Relaxed structures: ScNbS2Se2

In ScNbS2Se2, one Se atom in 8 (next to 3 Nb) was replaced by As, I or Bi. All runs used one cell of 24 atoms, in which the atoms and the lattice relaxed.

ScNbS2Se2 (P3m1), relaxed in PBE+D3(BJ) (GPAW):
{"group": "P3m1", "cell": {"a": 3.423, "c": 12.01}, "sites": [["Nb", "1a", 0, 0, 0.7341], ["S", "1b", "1/3", "2/3", 0.3944], ["S", "1c", "2/3", "1/3", 0.6107], ["Sc", "1a", 0, 0, 0.2735], ["Se", "1b", "1/3", "2/3", 0.1102], ["Se", "1c", "2/3", "1/3", 0.877]]}

As substituting for Se (next to 3 Nb) in ScNbS2Se2 (P3m1), 1 in 8, relaxed in PBE+D3(BJ) (GPAW):
{"group": "P3m1", "cell": {"a": 6.994, "c": 11.444}, "sites": [["As", "1a", 0, 0, 0.1332], ["Nb", "1c", "2/3", "1/3", 0.2569], ["Nb", "3d", 0.1822, 0.3644, 0.2605], ["S", "1a", 0, 0, 0.359], ["S", "1b", "1/3", "2/3", 0.6092], ["S", "3d", 0.3388, 0.1694, 0.6116], ["S", "3d", 0.5041, 0.0081, 0.3903], ["Sc", "1c", "2/3", "1/3", 0.7412], ["Sc", "3d", 0.1664, 0.3327, 0.7329], ["Se", "1b", "1/3", "2/3", 0.8903], ["Se", "3d", 0.0013, 0.5006, 0.109], ["Se", "3d", 0.3177, 0.1588, 0.8991]]}

I substituting for Se (next to 3 Nb) in ScNbS2Se2 (P3m1), 1 in 8, relaxed in PBE+D3(BJ) (GPAW):
{"group": "P3m1", "cell": {"a": 6.854, "c": 12.439}, "sites": [["I", "1a", 0, 0, 0.1182], ["Nb", "1c", "2/3", "1/3", 0.2721], ["Nb", "3d", 0.1769, 0.3538, 0.2741], ["S", "1a", 0, 0, 0.3815], ["S", "1b", "1/3", "2/3", 0.6057], ["S", "3d", 0.3299, 0.1649, 0.6036], ["S", "3d", 0.5028, 0.0056, 0.3944], ["Sc", "1c", "2/3", "1/3", 0.7166], ["Sc", "3d", 0.1669, 0.3338, 0.7214], ["Se", "1b", "1/3", "2/3", 0.8841], ["Se", "3d", 0.3418, 0.1709, 0.8807], ["Se", "3d", 0.5001, 0.0002, 0.1331]]}

Bi substituting for Se (next to 3 Nb) in ScNbS2Se2 (P3m1), 1 in 8, relaxed in PBE+D3(BJ) (GPAW):
{"group": "P3m1", "cell": {"a": 6.977, "c": 11.992}, "sites": [["Bi", "1a", 0, 0, 0.0329], ["Nb", "1c", "2/3", "1/3", 0.2713], ["Nb", "3d", 0.1824, 0.3647, 0.2727], ["S", "1a", 0, 0, 0.3573], ["S", "1b", "1/3", "2/3", 0.6135], ["S", "3d", 0.001, 0.5005, 0.3983], ["S", "3d", 0.3294, 0.1647, 0.615], ["Sc", "1c", "2/3", "1/3", 0.7219], ["Sc", "3d", 0.1691, 0.3382, 0.7357], ["Se", "1b", "1/3", "2/3", 0.8888], ["Se", "3d", 0.344, 0.172, 0.8901], ["Se", "3d", 0.5011, 0.0022, 0.1265]]}
